Relaxed structures: NbVWS8

Hydrostatic pressure was applied to NbVWS8. The atoms and the lattice relaxed at each pressure.

NbVWS8 (Cm), unstable to distortion according to a learned potential, relaxed in r2SCAN+D3(BJ) (VASP):
{"group": "Cm", "cell": {"a": 22.762, "b": 4.465, "c": 5.856, "beta": 90.28}, "sites": [["Nb", "2a", 0.3127, 0, 0.0742], ["S", "2a", 0.0016, 0.5, 0.4248], ["S", "2a", 0.0041, 0, 0.9597], ["S", "2a", 0.0977, 0.5, 0.9078], ["S", "2a", 0.18, 0.5, 0.407], ["S", "2a", 0.2072, 0, 0.9545], ["S", "2a", 0.2856, 0.5, 0.9362], ["S", "2a", 0.3165, 0, 0.439], ["S", "2a", 0.407, 0, 0.9095], ["V", "2a", 0.1855, 0.5, 0.0659], ["W", "2a", 0.002, 0.5, 0.0683]]}

NbVWS8 (Cm), unstable to distortion according to a learned potential, relaxed in rev-vdW-DF2 (VASP):
{"group": "Cm", "cell": {"a": 22.731, "b": 4.477, "c": 5.842, "beta": 90.15}, "sites": [["Nb", "2a", 0.312, 0, 0.0731], ["S", "2a", 0.0016, 0.5, 0.4307], ["S", "2a", 0.0034, 0, 0.9596], ["S", "2a", 0.0979, 0.5, 0.9089], ["S", "2a", 0.1816, 0.5, 0.4094], ["S", "2a", 0.2063, 0, 0.9494], ["S", "2a", 0.2866, 0.5, 0.9305], ["S", "2a", 0.3155, 0, 0.4415], ["S", "2a", 0.4065, 0, 0.908], ["V", "2a", 0.1866, 0.5, 0.0652], ["W", "2a", 0.002, 0.5, 0.0707]]}

NbVWS8 (Cm), unstable to distortion according to a learned potential, relaxed in LDA (SIESTA):
{"group": "Cm", "cell": {"a": 22.363, "b": 4.44, "c": 5.514, "beta": 90.35}, "sites": [["Nb", "2a", 0.1906, 0.5, 0.0671], ["S", "2a", 0.0942, 0.5, 0.9061], ["S", "2a", 0.1888, 0.5, 0.4578], ["S", "2a", 0.211, 0, 0.9094], ["S", "2a", 0.2962, 0.5, 0.9306], ["S", "2a", 0.3129, 0, 0.4226], ["S", "2a", 0.4017, 0, 0.9087], ["S", "2a", 0.4974, 0, 0.4534], ["S", "2a", 0.4986, 0.5, 0.9586], ["V", "2a", 0.3106, 0, 0.0585], ["W", "2a", 0.4978, 0, 0.0742]]}

NbVWS8 (Cm), at 1 GPa, relaxed in r2SCAN+D3(BJ) (VASP):
{"group": "Cm", "cell": {"a": 22.652, "b": 4.44, "c": 5.672, "beta": 90.34}, "sites": [["Nb", "2a", 0.3123, 0, 0.0723], ["S", "2a", 0.0018, 0.5, 0.4376], ["S", "2a", 0.0042, 0, 0.9539], ["S", "2a", 0.0978, 0.5, 0.9027], ["S", "2a", 0.181, 0.5, 0.4168], ["S", "2a", 0.2065, 0, 0.9471], ["S", "2a", 0.2858, 0.5, 0.9274], ["S", "2a", 0.3158, 0, 0.449], ["S", "2a", 0.407, 0, 0.9053], ["V", "2a", 0.1859, 0.5, 0.0647], ["W", "2a", 0.002, 0.5, 0.0701]]}

NbVWS8 (Cm), at 1 GPa, relaxed in rev-vdW-DF2 (VASP):
{"group": "Cm", "cell": {"a": 22.585, "b": 4.453, "c": 5.642, "beta": 90.04}, "sites": [["Nb", "2a", 0.3112, 0, 0.0715], ["S", "2a", 0.002, 0.5, 0.4448], ["S", "2a", 0.0029, 0, 0.9527], ["S", "2a", 0.0981, 0.5, 0.9043], ["S", "2a", 0.183, 0.5, 0.4201], ["S", "2a", 0.2053, 0, 0.9402], ["S", "2a", 0.2872, 0.5, 0.9199], ["S", "2a", 0.3146, 0, 0.453], ["S", "2a", 0.4062, 0, 0.9039], ["V", "2a", 0.1873, 0.5, 0.0638], ["W", "2a", 0.0021, 0.5, 0.0728]]}

NbVWS8 (Cm), at 1 GPa, relaxed in LDA (SIESTA):
{"group": "Cm", "cell": {"a": 22.243, "b": 4.422, "c": 5.385, "beta": 90.77}, "sites": [["Nb", "2a", 0.3085, 0, 0.933], ["S", "2a", 0.0002, 0, 0.0504], ["S", "2a", 0.003, 0.5, 0.5386], ["S", "2a", 0.0988, 0.5, 0.0929], ["S", "2a", 0.1879, 0.5, 0.5689], ["S", "2a", 0.2027, 0, 0.0749], ["S", "2a", 0.2899, 0.5, 0.0973], ["S", "2a", 0.3108, 0, 0.5329], ["S", "2a", 0.4055, 0, 0.0965], ["V", "2a", 0.1903, 0.5, 0.9417], ["W", "2a", 0.0024, 0.5, 0.926]]}

NbVWS8 (Cm), at 2 GPa, relaxed in r2SCAN+D3(BJ) (VASP):
{"group": "Cm", "cell": {"a": 22.538, "b": 4.419, "c": 5.551, "beta": 90.32}, "sites": [["Nb", "2a", 0.3119, 0, 0.0714], ["S", "2a", 0.0019, 0.5, 0.4464], ["S", "2a", 0.0041, 0, 0.9492], ["S", "2a", 0.0979, 0.5, 0.8995], ["S", "2a", 0.1818, 0.5, 0.4235], ["S", "2a", 0.2059, 0, 0.9415], ["S", "2a", 0.2862, 0.5, 0.921], ["S", "2a", 0.3153, 0, 0.4562], ["S", "2a", 0.4068, 0, 0.9027], ["V", "2a", 0.1863, 0.5, 0.064], ["W", "2a", 0.0021, 0.5, 0.0715]]}

NbVWS8 (Cm), at 2 GPa, relaxed in rev-vdW-DF2 (VASP):
{"group": "Cm", "cell": {"a": 22.452, "b": 4.433, "c": 5.513, "beta": 90.19}, "sites": [["Nb", "2a", 0.3104, 0, 0.9293], ["S", "2a", 0.0022, 0, 0.0531], ["S", "2a", 0.0024, 0.5, 0.5458], ["S", "2a", 0.0984, 0.5, 0.0981], ["S", "2a", 0.1841, 0.5, 0.5725], ["S", "2a", 0.2043, 0, 0.0665], ["S", "2a", 0.2879, 0.5, 0.0876], ["S", "2a", 0.314, 0, 0.5389], ["S", "2a", 0.406, 0, 0.0985], ["V", "2a", 0.1881, 0.5, 0.937], ["W", "2a", 0.0022, 0.5, 0.9259]]}

NbVWS8 (Cm), at 3 GPa, relaxed in r2SCAN+D3(BJ) (VASP):
{"group": "Cm", "cell": {"a": 22.422, "b": 4.402, "c": 5.46, "beta": 90.16}, "sites": [["Nb", "2a", 0.3115, 0, 0.0706], ["S", "2a", 0.0021, 0.5, 0.4529], ["S", "2a", 0.0034, 0, 0.9449], ["S", "2a", 0.098, 0.5, 0.8981], ["S", "2a", 0.1826, 0.5, 0.4293], ["S", "2a", 0.2052, 0, 0.937], ["S", "2a", 0.2866, 0.5, 0.9157], ["S", "2a", 0.3149, 0, 0.4618], ["S", "2a", 0.4066, 0, 0.9003], ["V", "2a", 0.1869, 0.5, 0.064], ["W", "2a", 0.0022, 0.5, 0.0724]]}

NbVWS8 (Cm), at 3 GPa, relaxed in rev-vdW-DF2 (VASP):
{"group": "Cm", "cell": {"a": 22.318, "b": 4.416, "c": 5.416, "beta": 90.54}, "sites": [["Nb", "2a", 0.3096, 0, 0.9298], ["S", "2a", 0.0012, 0, 0.0582], ["S", "2a", 0.0028, 0.5, 0.5387], ["S", "2a", 0.0987, 0.5, 0.0991], ["S", "2a", 0.1851, 0.5, 0.5666], ["S", "2a", 0.2032, 0, 0.0717], ["S", "2a", 0.2888, 0.5, 0.0938], ["S", "2a", 0.3135, 0, 0.5326], ["S", "2a", 0.4057, 0, 0.1003], ["V", "2a", 0.189, 0.5, 0.9374], ["W", "2a", 0.0023, 0.5, 0.9249]]}
